Relaxed structures: In4NAs2Sb

In In4NAs2Sb, every Sb atom was replaced by P or Bi. Each began in the structure of In4NAs2Sb, and the atoms and the lattice relaxed within its symmetry.

In4NAs2Sb (R3m), relaxed in HSE06 (our DFT code):
{"group": "R3m", "cell": {"a": 4.187, "c": 41.839}, "sites": [["As", "3a", 0, 0, 0.5078], ["As", "3a", 0, 0, 0.9916], ["In", "3a", 0, 0, 0.1983], ["In", "3a", 0, 0, 0.4458], ["In", "3a", 0, 0, 0.6807], ["In", "3a", 0, 0, 0.9279], ["N", "3a", 0, 0, 0.2496], ["Sb", "3a", 0, 0, 0.7483]]}

In4NAs2Sb (R3m), relaxed in LDA (CP2K):
{"group": "R3m", "cell": {"a": 4.141, "c": 41.483}, "sites": [["As", "3a", 0, 0, 0.0085], ["As", "3a", 0, 0, 0.4923], ["In", "3a", 0, 0, 0.0722], ["In", "3a", 0, 0, 0.3192], ["In", "3a", 0, 0, 0.5542], ["In", "3a", 0, 0, 0.8017], ["N", "3a", 0, 0, 0.75], ["Sb", "3a", 0, 0, 0.2518]]}

In4NAs2P (R3m), relaxed in r2SCAN (our DFT code):
{"group": "R3m", "cell": {"a": 4.09, "c": 40.385}, "sites": [["As", "3a", 0, 0, 0.5038], ["As", "3a", 0, 0, 0.9948], ["In", "3a", 0, 0, 0.1964], ["In", "3a", 0, 0, 0.4389], ["In", "3a", 0, 0, 0.6868], ["In", "3a", 0, 0, 0.9295], ["N", "3a", 0, 0, 0.25], ["P", "3a", 0, 0, 0.7498]]}

In4NAs2P (R3m), relaxed in PBEsol (our DFT code):
{"group": "R3m", "cell": {"a": 4.068, "c": 40.341}, "sites": [["As", "3a", 0, 0, 0.0053], ["As", "3a", 0, 0, 0.4964], ["In", "3a", 0, 0, 0.0707], ["In", "3a", 0, 0, 0.3131], ["In", "3a", 0, 0, 0.5611], ["In", "3a", 0, 0, 0.8033], ["N", "3a", 0, 0, 0.7499], ["P", "3a", 0, 0, 0.2503]]}

In4NAs2P (R3m), relaxed in HSE06 (our DFT code):
{"group": "R3m", "cell": {"a": 4.087, "c": 40.313}, "sites": [["As", "3a", 0, 0, 0.5039], ["As", "3a", 0, 0, 0.9949], ["In", "3a", 0, 0, 0.1963], ["In", "3a", 0, 0, 0.4389], ["In", "3a", 0, 0, 0.6868], ["In", "3a", 0, 0, 0.9296], ["N", "3a", 0, 0, 0.2499], ["P", "3a", 0, 0, 0.7498]]}

In4NAs2P (R3m), relaxed in LDA (CP2K):
{"group": "R3m", "cell": {"a": 4.041, "c": 40.108}, "sites": [["As", "3a", 0, 0, 0.0053], ["As", "3a", 0, 0, 0.4964], ["In", "3a", 0, 0, 0.0707], ["In", "3a", 0, 0, 0.3131], ["In", "3a", 0, 0, 0.5611], ["In", "3a", 0, 0, 0.8034], ["N", "3a", 0, 0, 0.7498], ["P", "3a", 0, 0, 0.2503]]}

In4NAs2Bi (R3m), relaxed in PBEsol (our DFT code):
{"group": "R3m", "cell": {"a": 4.167, "c": 42.715}, "sites": [["As", "3a", 0, 0, 0.5092], ["As", "3a", 0, 0, 0.9899], ["Bi", "3a", 0, 0, 0.7472], ["In", "3a", 0, 0, 0.1997], ["In", "3a", 0, 0, 0.4489], ["In", "3a", 0, 0, 0.6784], ["In", "3a", 0, 0, 0.9269], ["N", "3a", 0, 0, 0.2499]]}

In4NAs2Bi (R3m), relaxed in HSE06 (our DFT code):
{"group": "R3m", "cell": {"a": 4.195, "c": 42.579}, "sites": [["As", "3a", 0, 0, 0.0096], ["As", "3a", 0, 0, 0.491], ["Bi", "3a", 0, 0, 0.2524], ["In", "3a", 0, 0, 0.0727], ["In", "3a", 0, 0, 0.3212], ["In", "3a", 0, 0, 0.5517], ["In", "3a", 0, 0, 0.8008], ["N", "3a", 0, 0, 0.7504]]}

In4NAs2Bi (R3m), relaxed in LDA (CP2K):
{"group": "R3m", "cell": {"a": 4.147, "c": 42.195}, "sites": [["As", "3a", 0, 0, 0.0098], ["As", "3a", 0, 0, 0.4911], ["Bi", "3a", 0, 0, 0.2525], ["In", "3a", 0, 0, 0.0729], ["In", "3a", 0, 0, 0.3212], ["In", "3a", 0, 0, 0.5518], ["In", "3a", 0, 0, 0.8007], ["N", "3a", 0, 0, 0.75]]}

In4NAs2Bi (R3m), held on the lattice of In4NAs2Sb, relaxed in r2SCAN (our DFT code):
{"group": "R3m", "cell": {"a": 4.193, "c": 41.874}, "sites": [["As", "3a", 0, 0, 0.5092], ["As", "3a", 0, 0, 0.9904], ["Bi", "3a", 0, 0, 0.7475], ["In", "3a", 0, 0, 0.1991], ["In", "3a", 0, 0, 0.448], ["In", "3a", 0, 0, 0.6784], ["In", "3a", 0, 0, 0.9271], ["N", "3a", 0, 0, 0.2502]]}

In4NAs2Bi (R3m), held on the lattice of In4NAs2Sb, relaxed in PBEsol (our DFT code):
{"group": "R3m", "cell": {"a": 4.167, "c": 41.802}, "sites": [["As", "3a", 0, 0, 0.5094], ["As", "3a", 0, 0, 0.9902], ["Bi", "3a", 0, 0, 0.7471], ["In", "3a", 0, 0, 0.1994], ["In", "3a", 0, 0, 0.4484], ["In", "3a", 0, 0, 0.6783], ["In", "3a", 0, 0, 0.9268], ["N", "3a", 0, 0, 0.2505]]}

In4NAs2Bi (R3m), held on the lattice of In4NAs2Sb, relaxed in HSE06 (our DFT code):
{"group": "R3m", "cell": {"a": 4.187, "c": 41.839}, "sites": [["As", "3a", 0, 0, 0.0095], ["As", "3a", 0, 0, 0.4908], ["Bi", "3a", 0, 0, 0.2525], ["In", "3a", 0, 0, 0.0728], ["In", "3a", 0, 0, 0.3215], ["In", "3a", 0, 0, 0.5521], ["In", "3a", 0, 0, 0.8009], ["N", "3a", 0, 0, 0.7499]]}

In4NAs2Bi (R3m), held on the lattice of In4NAs2Sb, relaxed in LDA (CP2K):
{"group": "R3m", "cell": {"a": 4.141, "c": 41.488}, "sites": [["As", "3a", 0, 0, 0.5091], ["As", "3a", 0, 0, 0.9904], ["Bi", "3a", 0, 0, 0.7474], ["In", "3a", 0, 0, 0.1991], ["In", "3a", 0, 0, 0.4478], ["In", "3a", 0, 0, 0.6787], ["In", "3a", 0, 0, 0.9271], ["N", "3a", 0, 0, 0.2504]]}
